Crystal record: Hf3NbB8 (P6/mmm)

Hf3NbB8 was built from HfB2 (P6/mmm) by replacing 25% of the Hf by Nb in an ordered pattern.

Method
PBEsol: plane-wave DFT (VASP), gave the structure
PET-OMAD-S: machine-learned potential, relaxed for itself

Computing times, on virtual CPUs of a shared server
Method | k-points | One run
PBEsol (VASP) | 10×6×6 | 2.4 min on 1 CPU
PET-OMAD-S | n/a | under 1 s on 1 CPU
One run is the wall time to compute the 12-atom cell from scratch, at fixed geometry with those k-points, plus any analysis of its bands, orbitals and charges, which differs between methods.

The thermal expansion is from quasi-harmonic theory to first order, for the perfect crystal. Against 85 measured crystals, PBEsol's mean coefficient was typically 8% off in insulators and 12% in metals, mostly too low, and one time in ten a quarter off or more. The phonons were computed in supercells, with k-meshes of their own and a smearing of 0.3 eV. The learned potential's expansion is only a rough guide: typically 10% off PBEsol's, and at times a third or more. A metal's electrons add a small part, which the learned potential leaves out. The heat capacity is that of harmonic phonons and any free electrons at the static lattice, with the work of expansion. Against 97 measured crystals, PBEsol's heat capacity was typically 1.5% off, and one time in ten 5% or more.

Structure
The crystal is hexagonal (P6/mmm). Its primitive cell in JSON:
{"lattice_angstrom": [[0.0, 0.0, -3.4144], [3.1141, -5.3938, 0.0], [-3.1141, -5.3938, 0.0]], "species": ["B", "B", "B", "B", "B", "B", "B", "B", "Nb", "Hf", "Hf", "Hf"], "fractional": [[0.5, 0.8341, 0.8341], [0.5, 0.8341, 0.3317], [0.5, 0.3317, 0.8341], [0.5, 0.3333, 0.3333], [0.5, 0.1659, 0.6683], [0.5, 0.1659, 0.1659], [0.5, 0.6667, 0.6667], [0.5, 0.6683, 0.1659], [0.0, 0.0, 0.0], [0.0, 0.0, 0.5], [0.0, 0.5, 0.0], [0.0, 0.5, 0.5]]}

Properties
Property | Method and value
Formation energy (eV/atom) | PBEsol gives −1.020, PET-OMAD-S gives −0.992
Volume per atom (Å³) | PBEsol gives 9.56, PET-OMAD-S gives 9.55
Mean linear thermal expansion coefficient at 300 K (10⁻⁶/K) | PBEsol gives 5.04, PET-OMAD-S gives 6.80
Heat capacity at constant pressure at 300 K (J/(K·mol of atoms)) | PBEsol gives 16.2, PET-OMAD-S gives 16.8

It has no band gap in PBEsol, and the states at the Fermi level are mainly Hf d, Nb d and B p.

Stability
At 0 K, PBEsol finds no imaginary vibration at the zone centre.